TaSi2CGe2 (Imm2)

TaSi2CGe2 was modelled from SnSi2CGe2 (Imm2; itself made from SiGe by substitution) by replacing Sn by Ta.

PBEsol: plane-wave DFT (Quantum ESPRESSO), gave the structure
PET-OMat-S: machine-learned potential, relaxed for itself

Computing times, on virtual CPUs of a shared server
Method | k-points | One run
PBEsol (Quantum ESPRESSO) | 10×10×10 | 2.2 min on 8 CPUs
PET-OMat-S | n/a | under 1 s on 1 CPU
One run is the wall time to compute the 6-atom cell from scratch, at fixed geometry with those k-points, plus any analysis of its bands, orbitals and charges, which differs between methods.

The cell's proportions changed by 25% as it relaxed. The density of states is a broadened average over interpolated bands, and can be 20% or more from the value at the Fermi level itself. The formation energy's elemental references include diamond-cubic C.

The crystal is orthorhombic (Imm2). Its primitive cell in fractional coordinates:
a, b, c = 3.081, 3.887, 9.104 Å; α, β, γ = 102.33°, 80.26°, 90°
C 0.915 0.585 0.17
Si 0.3582 0.6418 0.2836
Si 0.6626 0.3374 0.6747
Ge 0.2718 0.2282 0.4563
Ge 0.5831 0.9169 0.8339
Ta 0.9593 0.0407 0.0814

Formation energy (eV/atom): PBEsol gives 0.270, PET-OMat-S gives 0.290
Volume per atom (Å³): PBEsol gives 17.49, PET-OMat-S gives 17.81
Bulk modulus (GPa): PET-OMat-S gives 104
Density of states at E_F (states/eV per atom): PBEsol gives 0.33

It has no band gap in PBEsol.

At 0 K, PET-OMat-S finds it unstable, with imaginary vibration in a supercell of 48 atoms (down to 66i cm⁻¹). In PBEsol it is unstable against its elements.